Relaxed structures from a DFT study of InAs (F-43m) with O on 1.56% of the As sites (2.8×10²⁰ cm⁻³); periodic array of neutral dopants, at the undoped r2SCAN+rVV10 lattice

They can include metastable forms, forms that only their symmetry keeps from distorting, and reference structures, such as a clean host or a free molecule. Many lattices were held, and may come from another functional.

A doped cell (63 As, 64 In and 1 O atoms), relaxed in r2SCAN on the undoped crystal's lattice:
128
Lattice="0 12.1647 12.1647 12.1647 0 12.1647 12.1647 12.1647 0" pbc="T T T"
In 6.082 6.082 -0.001
In 9.124 9.124 -0.001
As 1.521 1.521 1.513
As 4.562 4.562 1.521
As 7.603 7.603 1.521
As 10.644 10.644 1.521
In 3.037 0.004 3.041
In 0.004 3.037 3.041
In 9.124 6.082 3.042
In 6.082 9.124 3.042
As 4.562 1.521 4.562
As 1.521 4.562 4.562
As 7.603 4.562 4.562
As 4.562 7.603 4.562
As 10.644 7.603 4.562
As 7.603 10.644 4.562
As 13.685 10.644 4.562
As 10.644 13.685 4.562
In 6.082 0.004 6.087
In 3.042 3.042 6.082
In 0.004 6.082 6.087
In 6.085 6.085 6.087
In 9.12 9.12 6.087
In 15.202 9.123 6.087
In 12.164 12.164 6.082
In 9.123 15.202 6.087
As 7.611 1.521 7.603
As 10.709 4.497 7.605
As 4.562 4.562 7.603
As 1.521 7.611 7.603
As 7.603 7.603 7.617
As 13.685 7.595 7.603
As 10.644 10.644 7.603
As 16.726 10.644 7.603
As 4.497 10.709 7.605
As 7.595 13.685 7.603
As 13.685 13.685 7.603
As 10.644 16.726 7.603
In 6.082 3.037 9.119
In 3.037 6.082 9.119
In 9.156 6.05 9.119
In 12.169 9.123 9.119
In 6.05 9.156 9.119
In 9.123 12.169 9.119
In 15.206 12.164 9.124
In 12.164 15.206 9.124
As 10.709 1.523 10.579
As 13.683 4.497 10.579
As 7.606 4.557 10.64
As 4.557 7.606 10.64
As 10.648 7.6 10.64
As 16.726 7.603 10.644
As 7.6 10.648 10.64
As 13.685 10.644 10.644
As 19.768 10.644 10.644
As 1.523 10.709 10.579
As 4.497 13.683 10.579
As 10.644 13.685 10.644
As 16.726 13.685 10.644
As 7.603 16.726 10.644
As 13.685 16.726 10.644
As 10.644 19.768 10.644
In 9.156 3.037 12.133
In 12.169 6.05 12.133
In 3.037 9.156 12.133
In 6.05 12.169 12.133
In 6.082 6.082 12.164
In 9.124 9.124 12.164
In 15.201 9.12 12.168
In 12.169 12.169 12.165
In 18.25 12.169 12.168
In 9.12 15.201 12.168
In 15.202 15.202 12.165
In 12.169 18.25 12.168
As 10.648 4.557 13.682
As 7.603 7.603 13.685
As 13.671 7.603 13.685
As 4.557 10.648 13.682
As 10.648 10.648 13.688
As 16.726 10.644 13.685
As 7.603 13.671 13.685
As 13.685 13.685 13.693
As 19.768 13.7 13.685
As 10.644 16.726 13.685
As 16.722 16.722 13.688
As 13.7 19.768 13.685
In 9.124 6.082 15.206
In 15.201 6.085 15.203
In 6.082 9.124 15.206
In 12.169 9.156 15.238
In 9.156 12.169 15.238
In 15.21 12.16 15.213
In 21.285 12.169 15.203
In 6.085 15.201 15.203
In 12.16 15.21 15.213
In 18.215 15.201 15.238
In 15.201 18.215 15.238
In 12.169 21.285 15.203
As 10.648 7.606 16.731
As 7.606 10.648 16.731
As 19.765 16.722 16.731
As 16.722 19.765 16.731
As 13.683 10.709 16.791
As 10.709 13.683 16.791
As 16.662 13.687 16.791
As 13.687 16.662 16.791
In 15.21 9.13 18.243
In 18.24 12.16 18.243
In 9.13 15.21 18.243
In 12.16 18.24 18.243
In 9.156 9.156 18.252
In 18.215 18.215 18.252
In 12.346 12.346 18.428
In 15.025 15.025 18.428
As 10.709 10.709 19.765
O 13.685 13.685 19.768
As 16.662 16.662 19.765
As 19.768 19.768 19.753
In 15.025 12.346 21.107
In 12.346 15.025 21.107
In 12.16 9.13 21.293
In 9.13 12.16 21.293
In 18.24 15.21 21.293
In 15.21 18.24 21.293
In 21.285 18.25 21.283
In 18.25 21.285 21.283
In 12.16 12.16 24.322
In 15.21 15.21 24.322
